Relaxed structures: Co2CuAl3

In Co2CuAl3, every Cu atom was replaced by Ni, Ag or Pt. Each began in the structure of Co2CuAl3, and the atoms and the lattice relaxed within its symmetry.

Co2AgAl3 (P3m1), held on the lattice of Co2CuAl3, spin-polarized, relaxed in PBEsol (VASP):
{"group": "P3m1", "cell": {"a": 2.665, "c": 12.738}, "sites": [["Ag", "1a", 0, 0, 0.5149], ["Al", "1a", 0, 0, 0.9763], ["Al", "1b", "1/3", "2/3", 0.1572], ["Al", "1c", "2/3", "1/3", 0.3371], ["Co", "1b", "1/3", "2/3", 0.6872], ["Co", "1c", "2/3", "1/3", 0.8274]]}
